Relaxed structures: Hf3ZrO8

A uniaxial stress strained Hf3ZrO8 along [100]. Positive strain is tensile. The atoms and the rest of the lattice relaxed, so that the only stress is the imposed one.

Hf3ZrO8 (P-4m2), +0.5% uniaxial strain along [100], relaxed in PBE (VASP):
{"group": "Pmm2", "cell": {"a": 3.586, "b": 3.615, "c": 10.48}, "sites": [["Hf", "1a", 0, 0, 0.2495], ["Hf", "1a", 0, 0, 0.7512], ["Hf", "1d", 0.5, 0.5, 0.9997], ["O", "1b", 0, 0.5, 0.0969], ["O", "1b", 0, 0.5, 0.3457], ["O", "1b", 0, 0.5, 0.5988], ["O", "1b", 0, 0.5, 0.8475], ["O", "1c", 0.5, 0, 0.1522], ["O", "1c", 0.5, 0, 0.4015], ["O", "1c", 0.5, 0, 0.654], ["O", "1c", 0.5, 0, 0.9033], ["Zr", "1d", 0.5, 0.5, 0.4997]]}

Hf3ZrO8 (P-4m2), +1% uniaxial strain along [100], relaxed in PBE (VASP):
{"group": "Pmm2", "cell": {"a": 3.575, "b": 3.633, "c": 10.477}, "sites": [["Hf", "1a", 0, 0, 0.2499], ["Hf", "1a", 0, 0, 0.7516], ["Hf", "1d", 0.5, 0.5, 0.9993], ["O", "1b", 0, 0.5, 0.0969], ["O", "1b", 0, 0.5, 0.3454], ["O", "1b", 0, 0.5, 0.5988], ["O", "1b", 0, 0.5, 0.8472], ["O", "1c", 0.5, 0, 0.1522], ["O", "1c", 0.5, 0, 0.4017], ["O", "1c", 0.5, 0, 0.654], ["O", "1c", 0.5, 0, 0.9035], ["Zr", "1d", 0.5, 0.5, 0.4994]]}

Hf3ZrO8 (P-4m2), +1.5% uniaxial strain along [100], relaxed in PBE (VASP):
{"group": "Pmm2", "cell": {"a": 3.564, "b": 3.651, "c": 10.475}, "sites": [["Hf", "1a", 0, 0, 0.2503], ["Hf", "1a", 0, 0, 0.752], ["Hf", "1d", 0.5, 0.5, 0.999], ["O", "1b", 0, 0.5, 0.0969], ["O", "1b", 0, 0.5, 0.3452], ["O", "1b", 0, 0.5, 0.5988], ["O", "1b", 0, 0.5, 0.847], ["O", "1c", 0.5, 0, 0.1522], ["O", "1c", 0.5, 0, 0.4019], ["O", "1c", 0.5, 0, 0.654], ["O", "1c", 0.5, 0, 0.9038], ["Zr", "1d", 0.5, 0.5, 0.499]]}

Hf3ZrO8 (P-4m2), +1.5% uniaxial strain along [100], other dimensions held, relaxed in PBE (VASP):
{"group": "Pmm2", "cell": {"a": 3.597, "b": 3.651, "c": 10.483}, "sites": [["Hf", "1a", 0, 0, 0.2499], ["Hf", "1a", 0, 0, 0.7516], ["Hf", "1d", 0.5, 0.5, 0.9993], ["O", "1b", 0, 0.5, 0.096], ["O", "1b", 0, 0.5, 0.3446], ["O", "1b", 0, 0.5, 0.5979], ["O", "1b", 0, 0.5, 0.8465], ["O", "1c", 0.5, 0, 0.1531], ["O", "1c", 0.5, 0, 0.4025], ["O", "1c", 0.5, 0, 0.6549], ["O", "1c", 0.5, 0, 0.9043], ["Zr", "1d", 0.5, 0.5, 0.4994]]}
